Relaxed structures: FeCoZnSi

Hydrostatic pressure was applied to FeCoZnSi. The atoms and the lattice relaxed at each pressure.

FeCoZnSi (F-43m), at 3 GPa, spin-polarized, relaxed in PBE (GPAW):
{"group": "F-43m", "cell": {"a": 5.748}, "sites": [["Co", "4d", 0.25, 0.25, 0.75], ["Fe", "4a", 0, 0, 0], ["Si", "4b", 0, 0, 0.5], ["Zn", "4c", 0.25, 0.25, 0.25]]}

FeCoZnSi (F-43m), at 6 GPa, spin-polarized, relaxed in PBE (GPAW):
{"group": "F-43m", "cell": {"a": 5.714}, "sites": [["Co", "4d", 0.25, 0.25, 0.75], ["Fe", "4a", 0, 0, 0], ["Si", "4b", 0, 0, 0.5], ["Zn", "4c", 0.25, 0.25, 0.25]]}

FeCoZnSi (F-43m), at 9 GPa, spin-polarized, relaxed in PBE (GPAW):
{"group": "F-43m", "cell": {"a": 5.683}, "sites": [["Co", "4d", 0.25, 0.25, 0.75], ["Fe", "4a", 0, 0, 0], ["Si", "4b", 0, 0, 0.5], ["Zn", "4c", 0.25, 0.25, 0.25]]}
